Computed properties of B6Bi (R-3m)

This crystal was derived from B6As (R-3m) by replacing As by Bi.

We optimised the atoms and lattice with plane-wave PBEsol in VASP, keeping the symmetry. We then ran the hybrid HSE06@PBE (GPAW) on the result. For comparison we relaxed it with the machine-learned potential PET-OMAD-S and r2SCAN (VASP).

Computing times, on virtual CPUs of a shared Intel Xeon server
Method | k-points | One run
PBEsol (VASP) | 5×5×5 | not given
r2SCAN (VASP) | 5×5×5 | not given
HSE06@PBE (GPAW) | 3×3×3 | 92 s on 2 CPUs
PET-OMAD-S | n/a | under 1 s on 1 CPU
One run is the wall time to compute the 14-atom cell from scratch, at fixed geometry with those k-points, plus any analysis of its bands, orbitals and charges, which differs between methods.

Spin-orbit coupling is left out of the properties listed below, though the crystal holds Bi.

The crystal is trigonal (R-3m). Its primitive cell in POSCAR format:
B6Bi
1.0
4.009 3.2736 -1.89
4.009 0 3.78
4.009 -3.2736 -1.89
B Bi
12 2
Direct
0.0194 0.0194 0.3218
0.0194 0.3218 0.0194
0.8336 0.249 0.8336
0.8336 0.8336 0.249
0.249 0.8336 0.8336
0.751 0.1664 0.1664
0.1664 0.751 0.1664
0.1664 0.1664 0.751
0.9806 0.6782 0.9806
0.9806 0.9806 0.6782
0.6782 0.9806 0.9806
0.3218 0.0194 0.0194
0.6158 0.6158 0.6158
0.3842 0.3842 0.3842

Bi has 3 B at 2.23 Å.

At 0 K, PBEsol finds no imaginary vibration at the zone centre. In PBEsol it is unstable against its elements.

Property | PBEsol | HSE06@PBE | PET-OMAD-S | r2SCAN
Band gap (eV) | 0.76 | 1.48 | n/a | 1.00
Formation energy (eV/atom) | 0.176 | n/a | 0.157 | 0.165
Volume per atom (Å³) | 10.63 | n/a | 10.58 | 10.77
Bulk modulus (GPa) | 153 | n/a | 152 | n/a
Harmonic-mean electron mass (m_e) | 0.152 | n/a | n/a | 0.152
Harmonic-mean hole mass (m_e) | 0.47 | n/a | n/a | 0.45

In PBEsol the gap is indirect; the valence edge is mainly Bi p and B p; the conduction edge is mainly B p, Bi s and B s.